Relaxed structures: BaZnNF

Superlattices of BaZnNF and SrZnNF were built with (100) interfaces. Each has n planes of Ba and then n of Sr, and n was varied. Each stands free: its atoms and lattice relaxed, so the two kinds of layer share one in-plane lattice. The two pure crystals are given unstrained, in the same structure.

BaZnNF (P4/nmm), relaxed in PBE (Quantum ESPRESSO):
{"group": "P4/nmm", "origin": 2, "cell": {"a": 3.833, "c": 9.026}, "sites": [["Ba", "2c", 0.25, 0.25, 0.6938], ["F", "2b", 0.25, 0.75, 0.5], ["N", "2c", 0.25, 0.25, 0.1186], ["Zn", "2a", 0.25, 0.75, 0]]}
